Y2FeIn (P63cm)

The starting structure is that of Ce2RuAl (P63cm), with Ru replaced by Fe, Al replaced by In, and Ce replaced by Y.

Method
VASP relaxed the atoms and the lattice in PBE, with PBE PAW potentials (Fe_pv, Y_sv, In_d), a 520 eV cutoff, Gaussian smearing of 0.1 eV and 4×4×3 k-points along the computed cell's own vectors. The spins are collinear and spin–orbit coupling is left out, so no moment has an orbital part. An atom's moment is the part within a sphere round it, so the atoms' moments needn't add up to the cell's. In a test, such moments on V to Ni lay typically 0.2 to 0.4 μB from measured ordered moments. In a test, a search of spin orders like the one below ended with antiparallel spins for three in four known antiferromagnets, and with parallel ones for seven in eight ferromagnets.

Computing times, on virtual CPUs of a shared server
Method | k-points | Work | Runs | Total CPU time
PBE (VASP) | 4×4×3 | 1 cell of 24 atoms, relaxed | 4 | 7 h
A total includes any relaxation, mostly from another method's geometry, and further runs for band edges, spin states, other properties or references, whose cells and meshes can differ.

The PBE formation energy is against the pure elements, each relaxed by the same method, and has no fitted corrections. In a test on known compounds, such values lay typically 0.05 eV per atom from measured enthalpies, and over 0.18 in one case of ten. It doesn't show whether the crystal is stable against other compounds.

Results
Property | Method and value
Net spin moment of the 24-atom cell | PBE gives 6.08 μB
Formation energy | PBE gives −0.131 eV/atom
Volume | PBE gives 23.14 Å³ per atom

In PBE the state given has parallel spins, and no gap or one of under 0.1 eV. Its spins started with sizes of 3 μB on Fe. The crystal was first relaxed from a start with parallel spins, and two other patterns of signs were then tried at that geometry. The first state is the one given. The nearest other had antiparallel spins that cancel, and lay 21 meV per atom of Fe above it. An order that wasn't tried may lie lower. The relaxation kept the symmetry of the atoms and their starting spins. Any distortions of under 0.02 Å were then averaged out.

Structure
The crystal is hexagonal (P63cm). Its 24-atom cell in fractional coordinates:
a, b, c = 8.111, 8.111, 9.747 Å; α, β, γ = 90°, 90°, 120°
Fe 0 0.3314 0.3332
Fe 0.3314 0 0.3332
Fe 0.6686 0.6686 0.3332
Fe 0 0.6686 0.8332
Fe 0.6686 0 0.8332
Fe 0.3314 0.3314 0.8332
Y 0 0.5914 0.4968
Y 0.5914 0 0.4968
Y 0.4086 0.4086 0.4968
Y 0 0.4086 0.9968
Y 0.4086 0 0.9968
Y 0.5914 0.5914 0.9968
Y 0 0.7471 0.1863
Y 0.7471 0 0.1863
Y 0.2529 0.2529 0.1863
Y 0 0.2529 0.6863
Y 0.2529 0 0.6863
Y 0.7471 0.7471 0.6863
In 0.6667 0.3333 0.2663
In 0.3333 0.6667 0.2663
In 0.3333 0.6667 0.7663
In 0.6667 0.3333 0.7663
In 0 0 0.4331
In 0 0 0.9331

Spin moments in μB, in the same order of atoms:
PBE: 1.78 1.78 1.78 1.78 1.78 1.78 −0.24 −0.24 −0.24 −0.24 −0.24 −0.24 −0.30 −0.30 −0.30 −0.30 −0.30 −0.30 −0.02 −0.02 −0.02 −0.02 −0.01 −0.01